Magnetic moments of Sr3MgV2O9 (P-3m1)

The starting structure is that of Sr3MgTa2O9 (P-3m1), with Ta replaced by V.

VASP relaxed the atoms and the lattice in PBE+U, with PBE PAW potentials (O, Mg, V_pv, Sr_sv), a 520 eV cutoff, Gaussian smearing of 0.05 eV, U = 3.25 eV on V d and 5×5×3 k-points along the computed cell's own vectors. r2SCAN was run once at that geometry, with no U, from the same starting spins. The spins are collinear and spin–orbit coupling is left out, so no moment has an orbital part. An atom's moment is the part within a sphere round it, so the atoms' moments needn't add up to the cell's.

Computing times, on virtual CPUs of a shared Intel Xeon server
Method | k-points | Work | Runs | Total CPU time
PBE+U (VASP) | 5×5×3 | 1 cell of 15 atoms, relaxed | 3 | 12 min
r2SCAN (VASP) | 5×5×3 | 1 cell of 15 atoms, fixed geometry | 1 | 16 min
A total includes any relaxation, mostly from another method's geometry, and further runs for band edges, spin states, other properties or references, whose cells and meshes can differ.

The PBE+U formation energy is against the pure elements, each relaxed by the same method but with no U on V. It includes the fitted corrections of Wang et al. (2021) that the Materials Project uses: −0.687 eV for each O and −1.700 eV for each V. In a test on known compounds, such values lay typically 0.05 eV per atom from measured enthalpies, and over 0.18 in one case of ten. It doesn't show whether the crystal is stable against other compounds.

The crystal is trigonal (P-3m1). Its 15-atom cell in fractional coordinates:
a, b, c = 5.536, 5.536, 6.808 Å; α, β, γ = 90°, 90°, 120°
O 0.5 0 0
O 0.5 0.5 0
O 0 0.5 0
O 0.8269 0.6538 0.6772
O 0.8269 0.1731 0.6772
O 0.3462 0.1731 0.6772
O 0.1731 0.3462 0.3228
O 0.1731 0.8269 0.3228
O 0.6538 0.8269 0.3228
Mg 0 0 0.5
V 0.6667 0.3333 0.8203
V 0.3333 0.6667 0.1797
Sr 0 0 0
Sr 0.6667 0.3333 0.3211
Sr 0.3333 0.6667 0.6789

Spin moments in μB, in the same order of atoms:
PBE+U: 0.00 0.00 0.00 0.00 0.00 0.00 0.00 0.00 0.00 0.00 0.00 0.00 0.00 0.00 0.00
r2SCAN: 0.00 0.00 0.00 0.00 0.00 0.00 0.00 0.00 0.00 0.00 0.00 0.00 0.00 0.00 0.00

Property | Method and value
Net spin moment of the 15-atom cell | PBE+U gives 0.00 μB, r2SCAN gives 0.02 μB
Formation energy | PBE+U gives −2.954 eV/atom
Volume | PBE+U gives 12.05 Å³ per atom

In PBE+U the state given has no atom with a moment of 0.1 μB or more, and a gap at the computed k-points. Its spins started with sizes of 3 μB on V. The crystal was first relaxed from a start with parallel spins, and one other pattern of signs was then tried at that geometry. That ended with much the same moments as the first. An order that wasn't tried may lie lower. The relaxation kept the symmetry of the atoms and their starting spins. Any distortions of under 0.02 Å were then averaged out.